PtPbS2Se (C2/m)

PtPbS2Se was derived from PtGeS2Se (C2/m) by replacing Ge by Pb.

Our DFT code relaxed the cell in rVV10, with our DFT code's soft PAW datasets, plane waves to 420 eV, Gaussian smearing of 0.1 eV. That geometry also served for TASK (VASP). A copy was also relaxed with r2SCAN+rVV10 (our DFT code).

Computing times, on virtual CPUs of a shared AMD EPYC server
Method | k-points | One run
rVV10 (our DFT code) | 10×10×4 | 2.2 min on 1 CPU
r2SCAN+rVV10 (our DFT code) | 10×10×4 | 1.8 min on 2 CPUs
TASK (VASP) | 10×10×4 | not given
HSE06 (our DFT code) | 10×10×4 | 2.6 min on 16 CPUs
One run is the wall time to compute the 10-atom cell from scratch, at fixed geometry with those k-points, plus any analysis of its bands, orbitals and charges, which differs between methods.

Spin-orbit coupling is left out of the properties listed below, though the crystal holds Pb and Pt. The formation energy's elemental references include the S8 molecule. TASK is a meta-GGA for band gaps, whose exchange depends strongly on the kinetic energy density, with LDA correlation. The geometry comes from the rVV10 functional, which tends to make lattice constants too large, by up to about 3%.

data_PtPbS2Se
_symmetry_space_group_name_H-M 'C2/m'
_symmetry_Int_Tables_number 12
_cell_length_a 15.632
_cell_length_b 3.745
_cell_length_c 9.51
_cell_angle_alpha 90
_cell_angle_beta 109.48
_cell_angle_gamma 90
loop_
_atom_site_label
_atom_site_fract_x
_atom_site_fract_y
_atom_site_fract_z
S1 0.1411 0 0.0198
S2 0.3156 0 0.363
Pb1 0.4068 0 0.1727
Se1 0.5958 0 0.2921
Pt1 0.1302 0 0.475

Property | Method and value
Band gap (eV) | rVV10 gives 0.00, r2SCAN+rVV10 gives 0.30, TASK gives 0.12
Formation energy (eV/atom) | rVV10 gives −0.202, r2SCAN+rVV10 gives −0.257
Volume per atom (Å³) | rVV10 gives 26.24, r2SCAN+rVV10 gives 25.04
Bulk modulus (GPa) | r2SCAN+rVV10 gives 27

It has no band gap in rVV10, and the states at the Fermi level are mainly S p and Pt d. Local-orbital optB88-vdW in the program CP2K has no result, as its relaxation didn't settle in 14 steps.

At 0 K, rVV10 finds no imaginary vibration at the zone centre.